Relaxed structures: CuTi2S4

In CuTi2S4, one Cu atom in 4 was replaced by Fe, Zn or Ga. All runs used one cell of 28 atoms, in which the atoms and the lattice relaxed.

CuTi2S4 (I41/amd), relaxed in PBE (VASP):
{"group": "I4_1/amd", "origin": 2, "cell": {"a": 7.082, "c": 10.029}, "sites": [["Cu", "4b", 0, 0.25, 0.375], ["S", "16h", 0, 0.0097, 0.7552], ["Ti", "8c", 0, 0, 0]]}

CuTi2S4 (I41/amd), relaxed in r2SCAN (VASP):
{"group": "I4_1/amd", "origin": 2, "cell": {"a": 7.051, "c": 9.985}, "sites": [["Cu", "4b", 0, 0.25, 0.375], ["S", "16h", 0, 0.0092, 0.7549], ["Ti", "8c", 0, 0, 0]]}

Fe substituting for Cu in CuTi2S4 (I41/amd), 1 in 4, spin-polarized, relaxed in PBE (VASP):
{"group": "P-4m2", "cell": {"a": 7.086, "c": 10.028}, "sites": [["Cu", "1b", 0.5, 0.5, 0], ["Cu", "2g", 0, 0.5, 0.7501], ["Fe", "1d", 0, 0, 0.5], ["S", "4j", 0, 0.24, 0.8802], ["S", "4j", 0, 0.2572, 0.371], ["S", "4k", 0.2406, 0.5, 0.13], ["S", "4k", 0.2604, 0.5, 0.62], ["Ti", "4j", 0, 0.2517, 0.1238], ["Ti", "4k", 0.2498, 0.5, 0.3746]]}

Zn substituting for Cu in CuTi2S4 (I41/amd), 1 in 4, relaxed in PBE (VASP):
{"group": "P-4m2", "cell": {"a": 7.105, "c": 10.056}, "sites": [["Cu", "1b", 0.5, 0.5, 0], ["Cu", "2g", 0, 0.5, 0.7523], ["S", "4j", 0, 0.239, 0.8796], ["S", "4j", 0, 0.2652, 0.3678], ["S", "4k", 0.2406, 0.5, 0.1308], ["S", "4k", 0.2567, 0.5, 0.6203], ["Ti", "4j", 0, 0.2516, 0.1217], ["Ti", "4k", 0.2601, 0.5, 0.3771], ["Zn", "1d", 0, 0, 0.5]]}

Ga substituting for Cu in CuTi2S4 (I41/amd), 1 in 4, relaxed in PBE (VASP):
{"group": "P-4m2", "cell": {"a": 7.112, "c": 10.054}, "sites": [["Cu", "1b", 0.5, 0.5, 0], ["Cu", "2g", 0, 0.5, 0.7552], ["Ga", "1d", 0, 0, 0.5], ["S", "4j", 0, 0.2379, 0.8796], ["S", "4j", 0, 0.2662, 0.3699], ["S", "4k", 0.2406, 0.5, 0.133], ["S", "4k", 0.2542, 0.5, 0.6228], ["Ti", "4j", 0, 0.2531, 0.1197], ["Ti", "4k", 0.2694, 0.5, 0.3826]]}

Ga substituting for Cu in CuTi2S4 (I41/amd), 1 in 4, relaxed in r2SCAN (VASP):
{"group": "P-4m2", "cell": {"a": 7.079, "c": 10.007}, "sites": [["Cu", "1b", 0.5, 0.5, 0], ["Cu", "2g", 0, 0.5, 0.7551], ["Ga", "1d", 0, 0, 0.5], ["S", "4j", 0, 0.2387, 0.8797], ["S", "4j", 0, 0.2644, 0.3705], ["S", "4k", 0.241, 0.5, 0.1325], ["S", "4k", 0.254, 0.5, 0.6231], ["Ti", "4j", 0, 0.253, 0.1202], ["Ti", "4k", 0.2686, 0.5, 0.3822]]}
